Relaxed structures: Bi3InS3Se3

In Bi3InS3Se3, one Se atom in 9 (next to 6 Bi) was replaced by P, Cl or I. All runs used one cell of 30 atoms, in which the atoms and the lattice relaxed.

Bi3InS3Se3 (Cm), relaxed in PBE+D3(BJ) (VASP):
{"group": "Cm", "cell": {"a": 6.98, "b": 4.038, "c": 18.595, "beta": 97.03}, "sites": [["Bi", "2a", 0.2005, 0.5, 0.1053], ["Bi", "2a", 0.2979, 0, 0.8912], ["Bi", "2a", 0.3029, 0.5, 0.4084], ["In", "2a", 0.2015, 0, 0.599], ["S", "2a", 0.0007, 0.5, 0.5088], ["S", "2a", 0.1062, 0.5, 0.8137], ["S", "2a", 0.3925, 0, 0.1836], ["Se", "2a", 0.107, 0, 0.3208], ["Se", "2a", 0.3912, 0.5, 0.6704], ["Se", "2a", 0.4995, 0.5, 0.999]]}

P substituting for Se (next to 6 Bi) in Bi3InS3Se3 (Cm), 1 in 9, spin-polarized, relaxed in PBE+D3(BJ) (VASP):
30
Lattice="6.0386 -3.4864 0.0057 6.0423 3.4929 0.0029 -1.9997 1.1545 18.1671" pbc="T T T"
Bi 6.108 1.128 1.861
Bi 9.993 1.128 1.869
Bi 2.012 1.25 1.863
S 2.007 -1.158 3.333
S 6.034 -1.157 3.336
S 4.02 2.334 3.339
Se 4.034 0 5.774
Se 8.061 0 5.772
Se 6.048 3.488 5.774
Bi 2.023 1.162 7.385
Bi 6.053 1.16 7.392
Bi 10.075 1.162 7.39
S 6.038 -1.154 9.262
S 4.031 2.327 9.257
S 8.049 2.329 9.262
In 0.016 -0.004 10.915
In 4.038 -0.009 10.918
In 8.07 -0.005 10.913
Se 2.028 1.157 12.238
Se 6.052 1.16 12.248
Se 10.081 1.16 12.244
S 6.057 -1.162 14.784
S 4.047 2.318 14.792
S 8.066 2.317 14.784
Bi 4.112 0.033 16.25
Bi 6.058 3.404 16.25
Bi 7.996 0.038 16.25
Se 4.038 -2.332 18.149
Se 2.027 1.157 18.146
P 6.052 1.16 18.143

Cl substituting for Se (next to 6 Bi) in Bi3InS3Se3 (Cm), 1 in 9, relaxed in PBE+D3(BJ) (VASP):
30
Lattice="6.1244 -3.5359 0.0254 6.0687 3.4395 0.0127 -1.9828 1.1448 18.4865" pbc="T T T"
Bi 4.137 -2.321 2.006
Bi 2.019 1.082 1.994
Bi 6.024 1.151 1.99
S 2.06 -1.165 3.396
S 6.103 -1.234 3.408
S 4.094 2.265 3.397
Se 4.103 -0.061 5.979
Se 8.179 -0.093 5.983
Se 0.045 -0.019 5.966
Bi 4.128 -2.383 7.591
Bi 2.068 1.12 7.578
Bi 6.131 1.089 7.59
S 6.168 -1.235 9.435
S 4.122 2.249 9.42
S 8.162 2.219 9.435
In 8.13 -0.065 11.111
In 4.082 -0.035 11.088
In 6.08 3.425 11.088
Se 4.108 -2.37 12.402
Se 2.046 1.131 12.389
Se 6.107 1.103 12.433
S 2.083 -1.181 15.042
S 4.046 2.293 15.039
S 6.129 -1.245 15.055
Bi 4.054 -0.091 16.435
Bi 0.046 0.038 16.422
Bi 8.235 -0.126 16.461
Se 4.138 -2.38 18.484
Se 2.07 1.11 18.472
Cl 6.14 1.084 18.481

I substituting for Se (next to 6 Bi) in Bi3InS3Se3 (Cm), 1 in 9, relaxed in PBE+D3(BJ) (VASP):
30
Lattice="6.0944 -3.5186 0.0076 6.0926 3.5155 0.0038 -2.0139 1.1627 18.6264" pbc="T T T"
Bi 4.187 -2.265 2.088
Bi 2.023 1.024 2.084
Bi 5.955 1.25 2.082
S 6.128 -1.151 3.48
S 8.121 2.302 3.48
S 4.019 2.368 3.471
Se 4.07 -0.002 6.048
Se 6.097 3.509 6.048
Se 8.125 -0.002 6.055
Bi 2.04 1.164 7.649
Bi 4.074 -2.35 7.652
Bi 6.1 1.167 7.65
S 2.039 -1.172 9.483
S 6.097 -1.18 9.486
S 4.051 2.35 9.482
In 0.024 -0.008 11.141
In 4.082 -0.018 11.145
In 8.153 -0.018 11.15
Se 6.116 1.157 12.446
Se 2.055 1.159 12.452
Se 10.179 1.156 12.46
S 6.109 -1.131 15.087
S 4.118 2.311 15.086
S 8.095 2.308 15.087
Bi 3.95 -0.088 16.464
Bi 8.273 -0.088 16.479
Bi 0.019 0.14 16.46
Se 2.046 1.164 18.605
I 6.107 1.163 18.598
Se 10.17 1.161 18.613
